Relaxed structures: Rb2H2Te

Biaxial strain was applied to Rb2H2Te in the (100) plane. Positive strain is tensile. Indices refer to the conventional cell of the ordered crystal (C2/c). The atoms and the rest of the lattice relaxed, so that the only stress is the imposed one.

Rb2H2Te (C2/c), relaxed in r2SCAN (our DFT code):
{"group": "C2/c", "cell": {"a": 10.608, "b": 6.006, "c": 10.465, "beta": 110.7}, "sites": [["H", "8f", 0.2245, 0.2935, 0.4823], ["Rb", "8f", 0.1267, 0.2344, 0.1268], ["Te", "4e", 0, 0.2701, 0.75]]}

Rb2H2Te (C2/c), relaxed in r2SCAN+D3(BJ)-ATM (our DFT code):
{"group": "C2/c", "cell": {"a": 10.535, "b": 5.954, "c": 10.366, "beta": 110.76}, "sites": [["H", "8f", 0.2239, 0.2937, 0.4826], ["Rb", "8f", 0.1271, 0.2329, 0.1272], ["Te", "4e", 0, 0.2715, 0.75]]}

Rb2H2Te (C2/c), relaxed in mBEEF (VASP):
{"group": "C2/c", "cell": {"a": 10.651, "b": 6.052, "c": 10.564, "beta": 110.58}, "sites": [["H", "8f", 0.2259, 0.2928, 0.4818], ["Rb", "8f", 0.126, 0.2377, 0.1261], ["Te", "4e", 0, 0.2665, 0.75]]}

Rb2H2Te (C2/c), -0.8% biaxial strain in the (100) plane, relaxed in r2SCAN (our DFT code):
{"group": "C2/c", "cell": {"a": 10.711, "b": 5.962, "c": 10.385, "beta": 109.07}, "sites": [["H", "8f", 0.2138, 0.2613, 0.485], ["Rb", "8f", 0.1318, 0.2433, 0.1267], ["Te", "4e", 0, 0.2579, 0.75]]}

Rb2H2Te (C2/c), -0.8% biaxial strain in the (100) plane, relaxed in PBEsol (our DFT code):
{"group": "C2/c", "cell": {"a": 10.524, "b": 5.863, "c": 10.25, "beta": 110.48}, "sites": [["H", "8f", 0.2212, 0.2916, 0.481], ["Rb", "8f", 0.1289, 0.2315, 0.127], ["Te", "4e", 0, 0.274, 0.75]]}

Rb2H2Te (C2/c), -0.8% biaxial strain in the (100) plane, relaxed in r2SCAN+D3(BJ)-ATM (our DFT code):
{"group": "C2/c", "cell": {"a": 10.629, "b": 5.911, "c": 10.294, "beta": 109.01}, "sites": [["H", "8f", 0.2135, 0.2615, 0.4863], ["Rb", "8f", 0.1323, 0.2426, 0.127], ["Te", "4e", 0, 0.2585, 0.75]]}

Rb2H2Te (C2/c), -0.8% biaxial strain in the (100) plane, relaxed in mBEEF (VASP):
{"group": "C2/c", "cell": {"a": 10.753, "b": 6.004, "c": 10.483, "beta": 109.32}, "sites": [["H", "8f", 0.2151, 0.2623, 0.4819], ["Rb", "8f", 0.1305, 0.2439, 0.1259], ["Te", "4e", 0, 0.2574, 0.75]]}

Rb2H2Te (C2/c), +0.8% biaxial strain in the (100) plane, relaxed in r2SCAN (our DFT code):
{"group": "C2/c", "cell": {"a": 10.536, "b": 6.058, "c": 10.551, "beta": 111.28}, "sites": [["H", "8f", 0.2283, 0.2994, 0.4853], ["Rb", "8f", 0.1239, 0.2364, 0.1267], ["Te", "4e", 0, 0.2682, 0.75]]}

Rb2H2Te (C2/c), +0.8% biaxial strain in the (100) plane, relaxed in PBEsol (our DFT code):
{"group": "C2/c", "cell": {"a": 10.398, "b": 5.957, "c": 10.416, "beta": 111.42}, "sites": [["H", "8f", 0.226, 0.298, 0.4809], ["Rb", "8f", 0.1242, 0.2354, 0.1262], ["Te", "4e", 0, 0.2714, 0.75]]}

Rb2H2Te (C2/c), +0.8% biaxial strain in the (100) plane, relaxed in r2SCAN+D3(BJ)-ATM (our DFT code):
{"group": "C2/c", "cell": {"a": 10.459, "b": 6.006, "c": 10.458, "beta": 111.39}, "sites": [["H", "8f", 0.2275, 0.299, 0.4845], ["Rb", "8f", 0.124, 0.235, 0.1269], ["Te", "4e", 0, 0.2695, 0.75]]}

Rb2H2Te (C2/c), +0.8% biaxial strain in the (100) plane, relaxed in mBEEF (VASP):
{"group": "C2/c", "cell": {"a": 10.577, "b": 6.101, "c": 10.652, "beta": 111.09}, "sites": [["H", "8f", 0.2297, 0.2975, 0.4828], ["Rb", "8f", 0.1235, 0.2394, 0.1258], ["Te", "4e", 0, 0.2651, 0.75]]}

Rb2H2Te (C2/c), +1.6% biaxial strain in the (100) plane, relaxed in r2SCAN (our DFT code) (doubtful: two programs disagree under PBEsol):
{"group": "C2/c", "cell": {"a": 10.457, "b": 6.106, "c": 10.635, "beta": 111.73}, "sites": [["H", "8f", 0.2318, 0.3017, 0.4843], ["Rb", "8f", 0.1212, 0.2388, 0.126], ["Te", "4e", 0, 0.2661, 0.75]]}

Rb2H2Te (C2/c), +1.6% biaxial strain in the (100) plane, relaxed in PBEsol (our DFT code) (doubtful: two programs disagree under PBEsol):
{"group": "C2/c", "cell": {"a": 10.325, "b": 6.004, "c": 10.498, "beta": 111.91}, "sites": [["H", "8f", 0.2292, 0.3014, 0.4817], ["Rb", "8f", 0.1216, 0.2371, 0.1258], ["Te", "4e", 0, 0.2695, 0.75]]}

Rb2H2Te (C2/c), +1.6% biaxial strain in the (100) plane, relaxed in r2SCAN+D3(BJ)-ATM (our DFT code):
{"group": "C2/c", "cell": {"a": 10.373, "b": 6.054, "c": 10.541, "beta": 111.93}, "sites": [["H", "8f", 0.2324, 0.3032, 0.4849], ["Rb", "8f", 0.1207, 0.2382, 0.1263], ["Te", "4e", 0, 0.2663, 0.75]]}

Rb2H2Te (C2/c), +1.6% biaxial strain in the (100) plane, relaxed in mBEEF (VASP):
{"group": "C2/c", "cell": {"a": 10.501, "b": 6.149, "c": 10.736, "beta": 111.59}, "sites": [["H", "8f", 0.2353, 0.3022, 0.4847], ["Rb", "8f", 0.1208, 0.2423, 0.1255], ["Te", "4e", 0, 0.2621, 0.75]]}

Rb2H2Te (C2/c), +1.6% biaxial strain in the (100) plane, other dimensions held, relaxed in r2SCAN (our DFT code):
{"group": "C2/c", "cell": {"a": 10.625, "b": 6.106, "c": 10.635, "beta": 111.07}, "sites": [["H", "8f", 0.2281, 0.2969, 0.4823], ["Rb", "8f", 0.1242, 0.2374, 0.1263], ["Te", "4e", 0, 0.2677, 0.75]]}

Rb2H2Te (C2/c), +1.6% biaxial strain in the (100) plane, other dimensions held, relaxed in PBEsol (our DFT code):
{"group": "C2/c", "cell": {"a": 10.478, "b": 6.004, "c": 10.498, "beta": 111.3}, "sites": [["H", "8f", 0.2266, 0.2977, 0.4806], ["Rb", "8f", 0.1245, 0.2364, 0.1258], ["Te", "4e", 0, 0.2705, 0.75]]}

Rb2H2Te (C2/c), +1.6% biaxial strain in the (100) plane, other dimensions held, relaxed in r2SCAN+D3(BJ)-ATM (our DFT code):
{"group": "C2/c", "cell": {"a": 10.548, "b": 6.054, "c": 10.541, "beta": 111.15}, "sites": [["H", "8f", 0.2277, 0.2973, 0.4826], ["Rb", "8f", 0.1243, 0.2367, 0.1265], ["Te", "4e", 0, 0.2683, 0.75]]}

Rb2H2Te (C2/c), +1.6% biaxial strain in the (100) plane, other dimensions held, relaxed in mBEEF (VASP):
{"group": "C2/c", "cell": {"a": 10.672, "b": 6.149, "c": 10.736, "beta": 110.89}, "sites": [["H", "8f", 0.2306, 0.2989, 0.4852], ["Rb", "8f", 0.1239, 0.2395, 0.126], ["Te", "4e", 0, 0.2646, 0.75]]}
